Rb2SnBr3Cl3 (Fmm2)

This crystal was built from Rb2SnCl6 (Fm-3m) by replacing 50% of the Cl by Br in an ordered pattern.

PBE: plane-wave DFT (our DFT code), gave the structure
G0W0@PBE: many-body GW (VASP), at the PBE geometry
PET-OMat-S: machine-learned potential, relaxed for itself

Computing times, on virtual CPUs of a shared Intel Xeon (Granite Rapids) server
Method | k-points | One run
PBE (our DFT code) | 5×5×5 | 2.4 min on 1 CPU
r2SCAN+D3(BJ)-ATM (our DFT code) | 5×5×5 | 55 s on 1 CPU
HSEsol (our DFT code) | 3×3×3 | 8.5 min on 1 CPU
G0W0@PBE (VASP) | 2×2×2 | not given
PET-OMat-S | n/a | under 1 s on 1 CPU
One run is the wall time to compute the 9-atom cell from scratch, at fixed geometry with those k-points, plus any analysis of its bands, orbitals and charges, which differs between methods.

The G0W0@PBE gap is rough, as its k-mesh is coarse. The formation energy's elemental references include the Br2 molecule.

Property | PBE | G0W0@PBE | PET-OMat-S
Band gap (eV) | 1.68 | 3.97 | n/a
Formation energy (eV/atom) | −1.416 | n/a | −1.514
Volume per atom (Å³) | 34.49 | n/a | 34.62
Harmonic-mean electron mass (m_e) | 0.472 | n/a | n/a

In PBE the gap is direct; the valence edge is mainly Br p; the conduction edge is mainly Sn s, Br p and Cl p. r2SCAN+D3(BJ)-ATM in our DFT code disagrees on the volume per atom, giving 31.13 Å³.

The measured optical gap is 3.14 eV (Hasan et al., 2025; on samples of about this composition whose sites are disordered; an optical onset is not the band gap), while G0W0@PBE gives 3.97 eV.

At 0 K, PBE finds it unstable, with imaginary vibration at the zone centre (down to 25i cm⁻¹).

The crystal is orthorhombic (Fmm2). Its primitive cell in POSCAR format:
Rb2SnBr3Cl3
1.0
0 5.3521 5.3902
5.3799 0 5.3902
5.3799 5.3521 0
Cl Br Rb Sn
3 3 2 1
Direct
0.7655 0.2298 0.7702
0.7678 0.7678 0.2322
0.2298 0.7655 0.2345
0.2432 0.2432 0.7568
0.2438 0.7534 0.7562
0.7534 0.2438 0.2466
0.2494 0.2494 0.2506
0.7494 0.7494 0.7506
0.9978 0.9978 0.0022